Relaxed structures: LaSc2BiO6

One point defect at a time was put into LaSc2BiO6: O vacancy (next to 2 Bi and 2 Sc); Sc vacancy; F interstitial. The perfect cell has 30 atoms. Its lattice was held, and the atoms relaxed.

LaSc2BiO6 (Pmm2), relaxed in HSE06:
{"group": "Pmm2", "cell": {"a": 3.801, "b": 7.807, "c": 5.079}, "sites": [["Bi", "1c", 0.5, 0, 0.902], ["La", "1d", 0.5, 0.5, 0.9814], ["O", "1a", 0, 0, 0.6762], ["O", "1b", 0, 0.5, 0.6638], ["O", "2g", 0, 0.299, 0.1486], ["O", "2h", 0.5, 0.2362, 0.6739], ["Sc", "2g", 0, 0.2608, 0.5238]]}

A neutral O vacancy (next to 2 Bi and 2 Sc) in LaSc2BiO6 (Pmm2), 30-atom cell, relaxed in HSE06:
29
Lattice="3.8012 0 5.0793 0 7.8072 0 -7.6023 0 5.0793" pbc="T T T"
O -0.071 2.408 0.76
O -0.071 5.394 0.76
Sc -0.029 2.099 2.638
Sc -0.029 5.703 2.638
Sc -3.745 2.006 2.716
Sc -3.745 5.796 2.716
O -4.101 7.805 3.057
O 1.799 1.621 3.341
O 1.799 6.181 3.341
O -1.805 1.59 3.432
O -3.49 3.901 3.361
O -0.033 3.901 3.403
O -1.805 6.212 3.432
Bi -5.701 7.805 4.402
Bi 1.62 7.805 4.74
Bi -1.472 7.805 4.863
La -5.69 3.901 4.995
La 1.895 3.901 5.039
La -1.938 3.901 5.117
O -3.777 2.405 5.835
O -3.777 5.397 5.835
O 0.036 2.303 5.87
O 0.036 5.498 5.87
Sc -3.833 2.016 7.729
Sc -3.833 5.786 7.729
O -3.581 7.805 8.247
O -4.096 3.901 8.415
O -1.902 2.088 8.513
O -1.902 5.714 8.513

A neutral O vacancy (next to 2 Bi and 2 Sc) in LaSc2BiO6 (Pmm2), 30-atom cell, relaxed in PBEsol:
29
Lattice="3.7976 0 4.9758 0 7.7442 0 -7.5951 0 4.9758" pbc="T T T"
O -0.112 2.324 0.7
O -0.112 5.415 0.7
Sc -0.045 2.039 2.592
Sc -0.045 5.7 2.592
Sc -3.738 1.978 2.662
Sc -3.738 5.761 2.662
O -4.094 7.742 2.991
O 1.82 1.685 3.271
O -3.546 3.869 3.282
O -0.048 3.869 3.286
O 1.82 6.054 3.271
O -1.826 1.627 3.403
O -1.826 6.112 3.403
Bi -5.661 7.742 4.411
Bi 1.82 7.742 4.642
Bi -1.336 7.742 4.842
La -5.693 3.869 4.889
La 1.879 3.869 4.901
La -1.938 3.869 4.975
O 0.018 2.27 5.704
O -3.823 2.36 5.669
O -3.823 5.379 5.669
O 0.018 5.469 5.704
Sc -3.819 1.996 7.567
Sc -3.819 5.743 7.567
O -4.022 3.869 8.238
O -1.906 2.042 8.33
O -1.906 5.697 8.33
O -3.692 7.742 8.253

A neutral O vacancy (next to 2 Bi and 2 Sc) in LaSc2BiO6 (Pmm2), 30-atom cell, relaxed in r2SCAN:
29
Lattice="3.8245 0 5.0025 0 7.8142 0 -7.6491 0 5.0025" pbc="T T T"
O -0.069 2.383 0.716
O -0.069 5.426 0.716
Sc -0.032 2.077 2.604
Sc -0.032 5.732 2.604
Sc -3.765 2.001 2.696
Sc -3.765 5.808 2.696
O -4.131 7.812 3.022
O 1.816 1.634 3.291
O -3.495 3.904 3.291
O -0.037 3.904 3.322
O 1.816 6.175 3.291
O -1.821 1.598 3.393
O -1.821 6.211 3.393
Bi -5.734 7.812 4.385
Bi 1.654 7.812 4.699
Bi -1.459 7.812 4.839
La -5.727 3.904 4.94
La -1.94 3.904 5.047
La 1.903 3.904 4.962
O -3.814 2.376 5.707
O -3.814 5.433 5.707
O 0.037 2.292 5.763
O 0.037 5.517 5.763
Sc -3.858 2.006 7.614
Sc -3.858 5.803 7.614
O -4.135 3.904 8.25
O -3.623 7.812 8.17
O -1.917 2.097 8.369
O -1.917 5.712 8.369

A neutral Sc vacancy in LaSc2BiO6 (Pmm2), 30-atom cell, spin-polarized, relaxed in HSE06:
29
Lattice="3.8012 0 5.0793 0 7.8072 0 -7.6023 0 5.0793" pbc="T T T"
O 0.065 2.495 0.527
Sc -0.033 1.917 2.43
O -1.858 2.618 2.632
O 1.705 2.555 3.173
O -4.085 4.032 3.204
O -2.005 5.755 3.301
O 1.967 5.71 3.424
O -0.091 0.135 3.462
O -5.519 6.342 3.72
O -3.239 0.292 3.86
Bi 1.892 7.52 4.501
La -2.111 3.8 4.785
La -5.752 3.965 4.846
Bi -1.511 7.083 4.793
Bi -5.072 0.396 4.915
O 3.416 5.857 5.049
La 1.842 3.871 5.11
O -0.198 2.729 5.554
O -0.165 5.548 5.557
O -3.977 2.424 5.782
O -3.02 6.026 5.912
O -0.702 0.117 6.481
Sc -0.066 2.063 7.399
Sc -0.089 6.015 7.614
Sc -3.899 2.178 7.767
Sc -3.555 6.043 7.904
O -4.323 0.184 8.071
O -3.373 4.057 8.14
O -1.859 1.78 8.524

A neutral Sc vacancy in LaSc2BiO6 (Pmm2), 30-atom cell, spin-polarized, relaxed in PBEsol:
29
Lattice="3.7976 0 4.9758 0 7.7442 0 -7.5951 0 4.9758" pbc="T T T"
O 0.052 2.468 0.47
Sc -0.018 1.947 2.404
O -1.864 2.612 2.564
O 1.716 2.612 3.116
O -4.071 4 3.152
O -1.986 5.675 3.153
O -0.035 0.128 3.311
O 1.964 5.622 3.349
O -3.263 0.284 3.711
O -5.53 6.279 3.677
Bi 1.899 7.44 4.467
Bi -1.503 7.047 4.642
La -2.132 3.783 4.747
La -5.749 3.958 4.769
Bi -5.063 0.396 4.911
O 3.431 5.758 4.941
La 1.801 3.847 5.108
O -0.223 2.66 5.408
O -0.192 5.464 5.44
O -3.975 2.362 5.668
O -3.074 6.015 5.739
O -0.662 0.106 6.366
Sc -0.081 2.017 7.279
Sc -0.1 5.99 7.48
Sc -3.894 2.179 7.673
Sc -3.548 6.008 7.744
O -4.343 0.192 7.889
O -3.259 4.045 7.858
O -1.871 1.776 8.375

A neutral Sc vacancy in LaSc2BiO6 (Pmm2), 30-atom cell, spin-polarized, relaxed in r2SCAN:
29
Lattice="3.8245 0 5.0025 0 7.8142 0 -7.6491 0 5.0025" pbc="T T T"
O 0.051 2.495 0.478
Sc -0.027 1.949 2.41
O -1.88 2.621 2.573
O 1.725 2.617 3.112
O -4.106 4.036 3.16
O -2.009 5.747 3.179
O -0.051 0.132 3.357
O 1.981 5.703 3.353
O -5.561 6.346 3.689
O -3.284 0.284 3.754
Bi 1.913 7.505 4.473
Bi -1.518 7.102 4.672
La -2.143 3.808 4.76
La -5.783 3.99 4.81
Bi -5.098 0.402 4.905
O 3.449 5.832 4.981
La 1.817 3.884 5.104
O -0.219 2.689 5.435
O -0.194 5.529 5.461
O -3.997 2.378 5.707
O -3.07 6.059 5.786
O -0.699 0.107 6.387
Sc -0.078 2.034 7.303
Sc -0.104 6.038 7.509
Sc -3.915 2.193 7.714
Sc -3.565 6.059 7.789
O -3.314 4.08 7.943
O -4.347 0.195 7.972
O -1.87 1.785 8.415

A neutral F interstitial in LaSc2BiO6 (Pmm2), 30-atom cell, spin-polarized, relaxed in HSE06:
31
Lattice="3.8012 0 5.0793 0 7.8072 0 -7.6023 0 5.0793" pbc="T T T"
O -0.004 2.483 0.694
O -0.004 5.324 0.694
F 0.699 0 1.464
Sc 0.124 1.905 2.571
Sc 0.124 5.903 2.571
Sc -3.722 2.077 2.748
Sc -3.722 5.73 2.748
O 0.119 3.904 3.283
O -3.661 0 3.355
O -1.77 1.849 3.47
O 1.946 1.805 3.529
O -1.77 5.958 3.47
O 1.946 6.002 3.529
O -3.68 3.904 3.647
O 0.052 0 3.784
Bi -5.436 0 4.699
Bi -1.846 0 4.671
Bi 2.001 0 4.762
La -5.847 3.904 4.88
La -1.534 3.904 4.882
La 1.982 3.904 4.972
O -4.275 1.652 5.793
O -4.275 6.155 5.793
O 0.088 2.432 5.934
O 0.088 5.375 5.934
Sc -3.829 1.897 7.732
Sc -3.829 5.911 7.732
O -3.799 3.904 8.108
O -1.876 1.88 8.388
O -1.876 5.927 8.388
O -3.73 0 8.683

A neutral F interstitial in LaSc2BiO6 (Pmm2), 30-atom cell, spin-polarized, relaxed in PBEsol:
31
Lattice="3.7976 0 4.9758 0 7.7442 0 -7.5951 0 4.9758" pbc="T T T"
O 0.007 2.436 0.65
O 0.007 5.308 0.65
F 0.739 0 1.467
Sc 0.109 1.886 2.547
Sc 0.109 5.858 2.547
Sc -3.707 2.056 2.701
Sc -3.707 5.688 2.701
O 0.108 3.872 3.207
O -3.64 0 3.25
O -1.772 1.86 3.436
O -1.772 5.884 3.436
O 1.934 1.799 3.462
O 1.934 5.945 3.462
O -3.679 3.872 3.586
O 0.031 0 3.743
Bi -5.461 0 4.588
Bi -1.885 0 4.661
Bi 1.985 0 4.735
La -5.838 3.872 4.784
La -1.553 3.872 4.83
La 1.98 3.872 4.87
O -4.222 1.662 5.619
O -4.222 6.082 5.619
O 0.12 2.399 5.78
O 0.12 5.346 5.78
Sc -3.837 1.884 7.56
Sc -3.837 5.86 7.56
O -3.816 3.872 7.936
O -1.88 1.888 8.163
O -1.88 5.857 8.163
O -3.743 0 8.5

A neutral F interstitial in LaSc2BiO6 (Pmm2), 30-atom cell, spin-polarized, relaxed in r2SCAN:
31
Lattice="3.8245 0 5.0025 0 7.8142 0 -7.6491 0 5.0025" pbc="T T T"
O 0.013 2.463 0.658
O 0.013 5.352 0.658
F 0.729 0 1.467
Sc 0.117 1.899 2.554
Sc 0.117 5.915 2.554
Sc -3.735 2.072 2.724
Sc -3.735 5.742 2.724
O 0.11 3.907 3.223
O -3.673 0 3.29
O -1.78 1.856 3.446
O -1.78 5.958 3.446
O 1.95 1.801 3.479
O 1.95 6.013 3.479
O -3.698 3.907 3.604
O 0.039 0 3.768
Bi -5.498 0 4.606
Bi -1.876 0 4.658
Bi 2.002 0 4.736
La -5.871 3.907 4.825
La -1.551 3.907 4.86
La 1.997 3.907 4.904
O -4.292 1.673 5.661
O -4.292 6.141 5.661
O 0.123 2.425 5.829
O 0.123 5.389 5.829
Sc -3.864 1.901 7.604
Sc -3.864 5.914 7.604
O -3.849 3.907 7.947
O -1.893 1.893 8.201
O -1.893 5.921 8.201
O -3.768 0 8.548
